Relaxed structures: In2GaP3

One point defect at a time was put into In2GaP3: P vacancy (site 1 of 6); Ga vacancy (site 1 of 2); In vacancy (site 3 of 4). The perfect cell has 36 atoms. Its lattice was held, and the atoms relaxed.

A neutral P vacancy (site 1 of 6) in In2GaP3 (Cm), 36-atom cell, relaxed in r2SCAN:
35
Lattice="-7.5321 -6.0834 0.0127 7.5321 -6.0834 -0.0127 -2.6256 0 9.3779" pbc="T T T"
In 4.02 -8.058 0.543
In 4.02 -4.108 0.543
In -3.507 -6.083 0.605
In 0.526 -10.12 1.025
In 0.526 -2.047 1.025
In 0.528 -6.083 1.22
P -5.725 -6.083 1.836
P 1.873 -8.107 1.919
P 1.873 -4.06 1.919
P -1.696 -10.12 2.372
P -1.722 -6.083 2.422
P -1.696 -2.047 2.372
Ga 6.197 -6.083 3.436
Ga -1.879 -8.104 3.723
Ga -1.879 -4.063 3.723
Ga -5.272 -6.083 4.15
Ga 2.215 -8.163 4.296
Ga 2.215 -4.004 4.296
P -4.066 -8.078 4.753
P -4.066 -4.089 4.753
P -0.019 -8.106 5.217
P -0.019 -4.061 5.217
P -7.413 -6.083 5.262
In 3.538 -6.083 6.477
In -0.28 -10.115 6.746
In -0.28 -2.052 6.746
In -0.265 -6.083 6.771
In -3.71 -8.132 7.289
In -3.71 -4.035 7.289
P -2.547 -10.301 7.85
P -2.547 -1.866 7.85
P -2.44 -6.083 8.06
P 1.684 -6.083 8.368
P -5.954 -8.117 8.495
P -5.954 -4.049 8.495

A neutral P vacancy (site 1 of 6) in In2GaP3 (Cm), 36-atom cell, relaxed in PBEsol:
35
Lattice="-7.499 -6.0606 0.0117 7.499 -6.0606 -0.0117 -2.6129 0 9.3321" pbc="T T T"
In 4.003 -8.026 0.535
In 4.003 -4.095 0.535
In -3.497 -6.061 0.605
In 0.515 -10.084 1.019
In 0.515 -2.037 1.019
In 0.521 -6.061 1.215
P -5.707 -6.061 1.829
P 1.863 -8.078 1.906
P 1.863 -4.043 1.906
P -1.694 -10.078 2.362
P -1.718 -6.061 2.412
P -1.694 -2.043 2.362
Ga 6.168 -6.061 3.431
Ga -1.867 -8.074 3.708
Ga -1.867 -4.047 3.708
Ga -5.245 -6.061 4.136
Ga 2.211 -8.122 4.274
Ga 2.211 -3.999 4.274
P -4.045 -8.054 4.733
P -4.045 -4.067 4.733
P -0.012 -8.072 5.198
P -0.012 -4.049 5.198
P -7.371 -6.061 5.251
In 3.528 -6.061 6.394
In -0.282 -10.075 6.719
In -0.282 -2.046 6.719
In -0.256 -6.061 6.751
In -3.688 -8.108 7.256
In -3.688 -4.013 7.256
P -2.548 -10.285 7.804
P -2.548 -1.837 7.804
P -2.431 -6.061 8.022
P 1.709 -6.061 8.319
P -5.926 -8.086 8.453
P -5.926 -4.035 8.453

A neutral Ga vacancy (site 1 of 2) in In2GaP3 (Cm), 36-atom cell, relaxed in r2SCAN:
35
Lattice="-7.5321 -6.0834 0.0127 7.5321 -6.0834 -0.0127 -2.6256 0 9.3779" pbc="T T T"
In 4.079 -8.107 0.633
In -3.485 -6.083 0.573
In 4.079 -4.059 0.633
In 0.468 -10.154 1.138
In 0.507 -6.083 1.124
In 0.468 -2.013 1.138
P 1.83 -8.121 1.809
P -5.679 -6.083 1.833
P 1.83 -4.046 1.809
P -1.706 -6.083 2.386
P -1.69 -10.132 2.464
P -1.69 -2.035 2.464
Ga -1.887 -8.118 3.669
Ga -1.887 -4.049 3.669
Ga 2.177 -8.068 4.14
Ga 2.177 -4.098 4.14
Ga -5.313 -6.083 4.183
P 3.428 -6.083 4.605
P -4.089 -8.133 4.695
P -4.089 -4.034 4.695
P -7.496 -6.083 5.078
P -0.014 -8.103 5.183
P -0.014 -4.064 5.183
In -0.206 -10.185 6.643
In -0.206 -1.982 6.643
In -0.193 -6.083 6.725
In 3.798 -6.083 7.111
In -3.706 -8.126 7.221
In -3.706 -4.041 7.221
P -2.4 -10.166 7.952
P -2.411 -6.083 7.963
P -2.4 -2.001 7.952
P -5.92 -8.12 8.462
P 1.63 -6.083 8.486
P -5.92 -4.047 8.462

A neutral Ga vacancy (site 1 of 2) in In2GaP3 (Cm), 36-atom cell, relaxed in PBEsol:
35
Lattice="-7.499 -6.0606 0.0117 7.499 -6.0606 -0.0117 -2.6129 0 9.3321" pbc="T T T"
In 4.08 -8.078 0.645
In -3.464 -6.061 0.564
In 4.08 -4.043 0.645
In 0.447 -10.121 1.144
In 0.511 -6.061 1.12
In 0.447 -2 1.144
P 1.822 -8.097 1.794
P -5.653 -6.061 1.814
P 1.822 -4.024 1.794
P -1.696 -6.061 2.373
P -1.687 -10.16 2.513
P -1.687 -1.961 2.513
Ga -1.878 -8.096 3.646
Ga -1.878 -4.025 3.646
Ga 2.175 -8.031 4.122
Ga 2.175 -4.09 4.122
Ga -5.312 -6.061 4.163
P 3.471 -6.061 4.544
P -4.078 -8.101 4.668
P -4.078 -4.02 4.668
P -7.532 -6.061 4.987
P -0.009 -8.071 5.159
P -0.009 -4.05 5.159
In -0.202 -10.159 6.603
In -0.202 -1.962 6.603
In -0.19 -6.061 6.704
In 3.783 -6.061 7.056
In -3.687 -8.099 7.18
In -3.687 -4.022 7.18
P -2.388 -10.131 7.916
P -2.402 -6.061 7.924
P -2.388 -1.99 7.916
P -5.892 -8.093 8.417
P 1.635 -6.061 8.449
P -5.892 -4.028 8.417

A neutral In vacancy (site 3 of 4) in In2GaP3 (Cm), 36-atom cell, relaxed in r2SCAN:
35
Lattice="-7.5321 -6.0834 0.0127 7.5321 -6.0834 -0.0127 -2.6256 0 9.3779" pbc="T T T"
In 4.04 -4.157 0.54
In -3.492 -5.982 0.553
In 0.4 -2.028 1.107
In 0.61 -10.041 1.16
In 0.61 -6.181 1.16
P 2.167 -8.111 1.722
P -5.714 -6.101 1.808
P 1.818 -4.038 1.795
P -1.686 -10.129 2.369
P -1.686 -6.093 2.369
P -1.835 -2.028 2.373
Ga 5.604 -6.076 3.645
Ga -1.909 -8.111 3.661
Ga -1.928 -4.063 3.657
Ga 2.175 -8.111 4.055
Ga -5.341 -6.09 4.133
Ga 2.191 -4.049 4.12
P -4.101 -8.111 4.704
P 3.418 -6.073 4.7
P -4.115 -4.066 4.712
P -0.009 -8.111 5.14
P -7.533 -6.084 5.174
P 0 -4.055 5.161
In -0.163 -10.116 6.727
In -0.163 -6.107 6.727
In -0.194 -2.028 6.692
In -3.702 -8.111 7.238
In 3.75 -6.075 7.251
In -3.782 -4.064 7.264
P -2.409 -2.028 7.933
P -2.397 -10.145 7.981
P -2.397 -6.077 7.981
P -5.918 -8.111 8.48
P 1.594 -6.307 8.539
P -5.938 -3.832 8.551

A neutral In vacancy (site 3 of 4) in In2GaP3 (Cm), 36-atom cell, relaxed in PBEsol:
35
Lattice="-7.499 -6.0606 0.0117 7.499 -6.0606 -0.0117 -2.6129 0 9.3321" pbc="T T T"
In -3.475 -5.945 0.539
In 4.024 -4.156 0.527
In 0.374 -2.02 1.106
In 0.623 -9.988 1.158
In 0.623 -6.174 1.158
P 2.238 -8.081 1.677
P -5.69 -6.081 1.793
P 1.809 -4.02 1.781
P -1.893 -2.02 2.315
P -1.673 -10.091 2.351
P -1.673 -6.071 2.351
Ga -1.907 -8.081 3.64
Ga 5.579 -6.058 3.622
Ga -1.92 -4.043 3.633
Ga 2.169 -8.081 4.02
Ga -5.316 -6.065 4.114
Ga 2.183 -4.036 4.102
P -4.085 -8.081 4.682
P 3.401 -6.051 4.683
P -4.098 -4.05 4.695
P -0.004 -8.081 5.109
P -7.5 -6.06 5.148
P -0.001 -4.041 5.137
In -0.15 -10.075 6.701
In -0.15 -6.086 6.701
In -0.189 -2.02 6.658
In -3.679 -8.081 7.203
In 3.716 -6.058 7.232
In -3.783 -4.043 7.243
P -2.385 -10.112 7.944
P -2.385 -6.05 7.944
P -2.396 -2.02 7.895
P -5.889 -8.081 8.44
P 1.577 -6.357 8.543
P -5.922 -3.744 8.554
